Relaxed structures: Lu3TlC

In Lu3TlC, every Tl atom was replaced by Al or In. Each began in the structure of Lu3TlC, and the atoms and the lattice relaxed within its symmetry.

Lu3TlC (Pm-3m), relaxed in SCAN (VASP):
{"group": "Pm-3m", "cell": {"a": 4.721}, "sites": [["C", "1b", 0.5, 0.5, 0.5], ["Lu", "3c", 0, 0.5, 0.5], ["Tl", "1a", 0, 0, 0]]}

Lu3AlC (Pm-3m), relaxed in SCAN (VASP):
{"group": "Pm-3m", "cell": {"a": 4.701}, "sites": [["Al", "1a", 0, 0, 0], ["C", "1b", 0.5, 0.5, 0.5], ["Lu", "3c", 0, 0.5, 0.5]]}

Lu3InC (Pm-3m), relaxed in SCAN (VASP):
{"group": "Pm-3m", "cell": {"a": 4.734}, "sites": [["C", "1b", 0.5, 0.5, 0.5], ["In", "1a", 0, 0, 0], ["Lu", "3c", 0, 0.5, 0.5]]}

Lu3AlC (Pm-3m), held on the lattice of Lu3TlC, relaxed in r2SCAN (VASP):
{"group": "Pm-3m", "cell": {"a": 4.761}, "sites": [["Al", "1a", 0, 0, 0], ["C", "1b", 0.5, 0.5, 0.5], ["Lu", "3c", 0, 0.5, 0.5]]}

Lu3AlC (Pm-3m), held on the lattice of Lu3TlC, relaxed in PBEsol (VASP):
{"group": "Pm-3m", "cell": {"a": 4.718}, "sites": [["Al", "1a", 0, 0, 0], ["C", "1b", 0.5, 0.5, 0.5], ["Lu", "3c", 0, 0.5, 0.5]]}

Lu3AlC (Pm-3m), held on the lattice of Lu3TlC, relaxed in LDA (GPAW):
{"group": "Pm-3m", "cell": {"a": 4.653}, "sites": [["Al", "1a", 0, 0, 0], ["C", "1b", 0.5, 0.5, 0.5], ["Lu", "3c", 0, 0.5, 0.5]]}

Lu3AlC (Pm-3m), held on the lattice of Lu3TlC, relaxed in SCAN (VASP):
{"group": "Pm-3m", "cell": {"a": 4.72}, "sites": [["Al", "1a", 0, 0, 0], ["C", "1b", 0.5, 0.5, 0.5], ["Lu", "3c", 0, 0.5, 0.5]]}
